Computed properties of Al3InTe4 (I-42m)

This crystal was built from InTe (I4/mcm) by replacing 75% of the In by Al in an ordered pattern.

Method
r2SCAN: meta-GGA DFT (our DFT code), gave the structure
HISS: hybrid DFT (our DFT code), relaxed for itself
PBEsol: plane-wave DFT (our DFT code), relaxed for itself
PET-OMat-S: machine-learned potential, relaxed for itself

Computing times, on virtual CPUs of a shared AMD EPYC server
Method | k-points | One run
r2SCAN (our DFT code) | 5×5×5 | 64 s on 1 CPU
r2SCAN (VASP) | 5×5×5 | not given
PBEsol (our DFT code) | 5×5×5 | 35 s on 1 CPU
LAK (VASP) | 5×5×5 | not given
MS0 (VASP) | 5×5×5 | not given
HISS (our DFT code) | 3×3×3 | 80 s on 1 CPU
HSE06 (VASP) | 3×3×3 | not given
PET-OMat-S | n/a | under 1 s on 1 CPU
One run is the wall time to compute the 8-atom cell from scratch, at fixed geometry with those k-points, plus any analysis of its bands, orbitals and charges, which differs between methods. Semilocal runs correct the energies, forces and stresses of HISS (our DFT code) and HSE06 (VASP) for a coarse k-mesh, and a single run's time leaves them out.

A machine-learned potential finds that this structure, once disturbed, distorts and gains at least 122 meV per atom. Spin-orbit coupling is left out of the properties listed below, though the crystal holds Te. HISS is a doubly range-separated hybrid on PBE, with exact exchange only at middle range.

Structure
data_Al3InTe4
_symmetry_space_group_name_H-M 'I-42m'
_symmetry_Int_Tables_number 121
_cell_length_a 8.33
_cell_length_b 8.33
_cell_length_c 6.867
_cell_angle_alpha 90
_cell_angle_beta 90
_cell_angle_gamma 90
loop_
_atom_site_label
_atom_site_fract_x
_atom_site_fract_y
_atom_site_fract_z
Al1 0 0.5 0
Al2 0 0 0.5
In1 0 0 0
Te1 0.1801 0.1801 0.2694

In has 4 Te at 2.82 Å.

Properties
Property | Method and value
Band gap (eV) | r2SCAN gives 0.00, HISS gives 0.18, PBEsol gives 0.00
Formation energy (eV/atom) | r2SCAN gives −0.122, PBEsol gives −0.090, PET-OMat-S gives −0.107
Volume per atom (Å³) | r2SCAN gives 29.78, HISS gives 29.40, PBEsol gives 27.09, PET-OMat-S gives 29.46

It has no band gap in r2SCAN. RPA@r2SCAN in the program VASP has no result, as it didn't converge within the allowed steps.

Stability
At 0 K, r2SCAN finds it unstable, with imaginary vibration at the zone centre (down to 142i cm⁻¹).